Relaxed structures: Ta2O5

The amount of Sb in Ta2O5 was varied, by putting it in place of one Ta atom in cells of 56, 28 and 14 atoms. In each cell the atoms and the lattice relaxed.

Sb substituting for Ta in Ta2O5 (Pmmn), 6.25% Sb, relaxed in HSE06:
56
Lattice="0 -0.0016 7.712 7.6753 -0.0008 3.856 0 12.9925 -0.0027" pbc="T T T"
O 0.002 8.9 0.01
O 0.007 1.93 1.905
O 1.919 4.573 1.951
O 1.919 8.443 1.958
O 3.845 0.002 3.841
Ta 0.005 1.896 3.769
Ta 3.833 1.896 3.769
O 1.919 10.597 3.847
O 5.76 10.578 3.849
Ta 3.839 11.097 3.756
O 1.919 2.402 3.85
O 5.761 2.405 3.852
O 0 4.081 3.867
O 3.838 4.081 3.867
O 7.665 4.089 3.86
Ta 1.919 4.608 3.879
O 1.919 6.503 3.876
O 5.741 6.501 3.876
Ta 1.919 8.397 3.948
O 0 8.913 3.867
O 3.837 8.913 3.867
Ta 5.752 4.616 3.955
Ta 5.757 8.401 3.954
O 0.002 1.922 5.762
O 3.835 1.922 5.762
O 1.919 4.572 5.796
O 5.759 4.562 5.814
O 1.919 8.447 5.811
O 5.757 8.423 5.815
O 3.845 11.065 5.756
O 7.666 11.063 5.756
Ta 3.859 1.882 7.625
Ta 0.011 11.081 7.613
Ta 3.827 11.081 7.613
Ta 7.674 11.096 7.612
O 7.668 0.001 7.697
O 5.752 2.404 7.708
O 1.919 2.462 7.701
O 3.848 4.088 7.716
Sb 1.919 4.544 7.733
O 1.919 6.482 7.728
O 5.772 6.5 7.732
O 3.836 8.898 7.722
O 1.919 10.575 7.705
O 5.753 10.577 7.705
O 0.022 12.987 7.699
O 3.816 12.987 7.699
Ta 5.761 4.615 7.811
Ta 1.919 8.342 7.804
Ta 5.756 8.401 7.81
O 3.83 1.928 9.617
O 3.846 11.063 9.612
O 7.668 11.064 9.612
O 5.754 4.561 9.67
O 5.756 8.422 9.671
Ta 7.653 1.881 11.481

Sb substituting for Ta in Ta2O5 (Pmmn), 6.25% Sb, relaxed in PBEsol:
56
Lattice="0 -0.0023 7.7155 7.6862 -0.0012 3.8578 0 13.0051 -0.0039" pbc="T T T"
O 0 8.906 0.003
O 0.009 1.939 1.919
O 1.922 4.578 1.946
O 1.922 8.476 1.943
Ta 0.006 1.899 3.828
Ta 3.837 1.899 3.828
Ta 0 11.104 3.803
Ta 3.843 11.104 3.803
O 3.847 0.001 3.85
O 1.922 2.404 3.855
O 5.767 2.399 3.856
O 0.001 4.088 3.861
O 3.842 4.088 3.861
O 7.667 4.087 3.858
Ta 1.922 4.608 3.866
Ta 5.755 4.619 3.889
O 1.922 6.511 3.866
O 5.747 6.507 3.866
Ta 1.922 8.406 3.896
Ta 5.764 8.414 3.913
O 0.001 8.917 3.86
O 3.842 8.917 3.86
O 1.922 10.615 3.851
O 5.767 10.591 3.852
O 0.007 1.935 5.777
O 3.837 1.935 5.777
O 1.922 4.575 5.782
O 5.766 4.551 5.797
O 5.765 8.437 5.804
O 1.922 8.477 5.798
O 3.854 11.062 5.768
O 7.674 11.062 5.767
O 7.682 -0.001 7.708
Ta 3.868 1.884 7.686
O 5.762 2.398 7.713
O 1.922 2.453 7.711
O 3.862 4.086 7.716
Sb 1.922 4.545 7.723
Ta 5.775 4.618 7.747
O 1.922 6.497 7.721
O 5.782 6.506 7.723
O 3.843 8.904 7.718
O 1.922 10.589 7.71
O 5.762 10.59 7.71
Ta 0.009 11.087 7.662
Ta 3.834 11.087 7.662
O 0.022 12.996 7.706
O 3.821 12.996 7.706
Ta 1.922 8.36 7.754
Ta 5.765 8.413 7.771
O 3.835 1.937 9.634
O 3.855 11.06 9.625
O 7.675 11.061 9.625
O 5.764 4.55 9.655
O 5.765 8.436 9.662
Ta 7.661 1.882 11.544

Sb substituting for Ta in Ta2O5 (Pmmn), 6.25% Sb, relaxed in r2SCAN:
56
Lattice="0 -0.0023 7.7221 7.6811 -0.0012 3.861 0 13.0146 -0.0039" pbc="T T T"
O 0.001 8.91 0.007
O 0.009 1.943 1.91
O 1.92 4.577 1.95
O 1.92 8.471 1.956
O 3.847 0.001 3.847
Ta 0.005 1.898 3.792
Ta 3.835 1.898 3.792
Ta 3.842 11.115 3.773
O 1.92 2.402 3.856
O 5.765 2.402 3.857
O 0 4.092 3.869
O 3.84 4.092 3.869
O 7.668 4.099 3.863
Ta 1.92 4.615 3.879
Ta 5.755 4.625 3.937
O 1.92 6.515 3.878
O 5.744 6.512 3.878
Ta 1.92 8.41 3.936
O 0 8.923 3.868
O 3.84 8.923 3.868
O 1.92 10.621 3.852
O 5.764 10.6 3.854
Ta 5.761 8.416 3.954
O 0.004 1.935 5.772
O 3.836 1.935 5.772
O 1.92 4.575 5.8
O 5.763 4.557 5.816
O 5.761 8.446 5.821
O 1.92 8.474 5.815
O 3.849 11.072 5.763
O 7.671 11.071 5.763
Ta 0.011 11.099 7.634
Ta 3.829 11.099 7.634
Ta 7.68 11.114 7.634
O 7.675 0 7.708
Ta 3.864 1.883 7.653
O 5.757 2.401 7.718
O 1.92 2.462 7.713
O 3.853 4.098 7.724
Sb 1.92 4.548 7.739
O 1.92 6.492 7.735
O 5.778 6.511 7.739
O 3.839 8.908 7.729
O 1.92 10.597 7.715
O 5.758 10.599 7.715
O 0.024 13.007 7.708
O 3.817 13.007 7.708
Ta 5.767 4.624 7.798
Ta 1.92 8.355 7.798
Ta 5.76 8.415 7.815
O 3.832 1.94 9.632
O 3.851 11.07 9.624
O 7.673 11.071 9.624
O 5.758 4.556 9.677
O 5.761 8.445 9.682
Ta 7.658 1.882 11.514

Sb substituting for Ta in Ta2O5 (Pmmn), 6.25% Sb, relaxed in r2SCAN+rVV10:
56
Lattice="0 -0.0023 7.7056 7.6672 -0.0011 3.8528 0 12.9947 -0.0039" pbc="T T T"
O 0.002 8.896 0.004
O 0.009 1.946 1.909
O 1.917 4.567 1.942
O 1.917 8.466 1.947
O 3.841 0.001 3.842
Ta 0.005 1.897 3.802
Ta 3.829 1.897 3.802
O 1.917 2.4 3.849
O 1.917 10.606 3.845
O 5.754 10.584 3.847
Ta 3.835 11.098 3.78
O 5.755 2.398 3.85
O 0 4.086 3.859
O 3.833 4.086 3.859
O 7.655 4.094 3.854
Ta 1.917 4.606 3.866
Ta 5.745 4.617 3.909
O 1.917 6.505 3.866
O 5.732 6.502 3.866
Ta 1.917 8.397 3.91
Ta 5.75 8.404 3.928
O 0.001 8.909 3.858
O 3.833 8.909 3.858
O 0.006 1.94 5.764
O 3.828 1.94 5.764
O 5.753 4.542 5.799
O 1.917 4.565 5.785
O 5.751 8.438 5.805
O 1.917 8.468 5.798
O 3.843 11.05 5.754
O 7.656 11.048 5.754
Ta 0.011 11.08 7.633
Ta 3.822 11.08 7.633
Ta 7.666 11.097 7.633
O 7.66 0 7.694
Ta 3.856 1.881 7.655
O 5.746 2.397 7.703
O 1.917 2.457 7.699
O 3.846 4.093 7.707
Sb 1.917 4.54 7.718
O 1.917 6.481 7.715
O 5.768 6.501 7.718
O 3.832 8.893 7.71
O 1.917 10.58 7.699
O 5.747 10.583 7.699
O 0.027 12.987 7.694
O 3.807 12.987 7.694
Ta 5.756 4.616 7.762
Ta 1.917 8.342 7.763
Ta 5.75 8.403 7.78
O 3.824 1.944 9.615
O 3.845 11.047 9.607
O 7.657 11.048 9.607
O 5.748 4.541 9.652
O 5.75 8.437 9.658
Ta 7.645 1.88 11.508

Sb substituting for Ta in Ta2O5 (Pmmn), 12.5% Sb, relaxed in HSE06:
28
Lattice="-3.8405 0.0034 -3.842 3.8405 0.0034 -3.842 0 -13.0009 0.0113" pbc="T T T"
O -0.001 -11.069 -5.752
O 1.92 -8.416 -5.752
O -0.003 -1.917 -5.782
O -1.92 -4.541 -5.744
O 1.92 -4.547 -5.742
Ta -0.01 -1.908 -3.91
Ta 0.018 -11.114 -3.821
Ta 3.823 -11.114 -3.821
O 1.92 -10.594 -3.833
O -1.92 -10.537 -3.831
O 0.009 -8.91 -3.832
O 3.832 -8.91 -3.832
Sb -1.92 -8.446 -3.833
Ta 1.92 -8.363 -3.833
O -1.92 -6.508 -3.834
O 1.92 -6.483 -3.829
Ta -1.92 -4.647 -3.781
Ta 1.92 -4.583 -3.781
O -3.837 -4.085 -3.836
O -0.004 -4.085 -3.836
O -1.92 -2.411 -3.843
O 1.92 -2.405 -3.849
O -3.819 0.002 -3.847
O -0.021 0.002 -3.847
O 0.001 -11.072 -1.909
O 1.92 -8.423 -1.914
O 0.003 -1.92 -1.94
Ta 0.01 -1.912 -0.068

Sb substituting for Ta in Ta2O5 (Pmmn), 25% Sb, relaxed in HSE06:
14
Lattice="-3.8397 0 0 0 0.0015 -3.834 0 -12.9954 0.0049" pbc="T T T"
Ta 0 -11.121 -3.821
O -1.92 -10.531 -3.829
O 0 -8.914 -3.829
Sb -1.92 -8.416 -3.83
O -1.92 -6.496 -3.829
Ta -1.92 -4.634 -3.812
O 0 -11.075 -1.91
O -1.92 -8.416 -1.913
O -1.92 -4.525 -1.909
O 0 -1.901 -1.925
O 0 -4.088 0.002
O -1.92 -2.412 -0.002
Ta 0 -1.929 -0.031
O 0 0 -0.001

Sb substituting for Ta in Ta2O5 (Pmmn), 25% Sb, relaxed in PBEsol:
14
Lattice="-3.8474 0 0 0 0.0009 -3.8474 0 -13.0208 0.003" pbc="T T T"
Ta 0 -11.151 -3.844
O -1.924 -10.566 -3.844
O 0 -8.952 -3.844
Sb -1.924 -8.431 -3.843
O -1.924 -6.496 -3.843
Ta -1.924 -4.63 -3.832
O 0 -4.095 -3.846
O 0 -11.104 -1.92
O -1.924 -8.414 -1.92
O -1.924 -4.512 -1.917
O 0 -1.915 -1.93
O -1.924 -2.413 0
Ta 0 -1.94 -0.022
O 0 -0.01 -0.001

Sb substituting for Ta in Ta2O5 (Pmmn), 25% Sb, relaxed in r2SCAN:
14
Lattice="-3.8435 0 0 0 0.001 -3.8424 0 -13.017 0.0035" pbc="T T T"
Ta 0 -11.142 -3.836
O -1.922 -10.554 -3.839
O 0 -8.929 -3.839
Sb -1.922 -8.432 -3.839
O -1.922 -6.505 -3.838
Ta -1.922 -4.641 -3.827
O 0 -4.097 -3.841
O 0 -11.088 -1.917
O -1.922 -8.433 -1.918
O -1.922 -4.519 -1.915
O 0 -1.913 -1.927
O -1.922 -2.411 -0.001
Ta 0 -1.934 -0.022
O 0 -0.002 -0.001

Sb substituting for Ta in Ta2O5 (Pmmn), 25% Sb, relaxed in r2SCAN+rVV10:
14
Lattice="-3.8352 0 0 0 0.0011 -3.8374 0 -12.9953 0.0038" pbc="T T T"
Ta 0 -11.123 -3.833
O -1.918 -10.536 -3.833
O 0 -8.913 -3.833
Sb -1.918 -8.418 -3.833
O -1.918 -6.496 -3.832
Ta -1.918 -4.633 -3.819
O 0 -4.092 -3.836
O 0 -11.065 -1.915
O -1.918 -8.423 -1.914
O -1.918 -4.506 -1.911
O 0 -1.914 -1.926
O -1.918 -2.408 -0.001
Ta 0 -1.931 -0.025
O 0 -0.003 -0.001
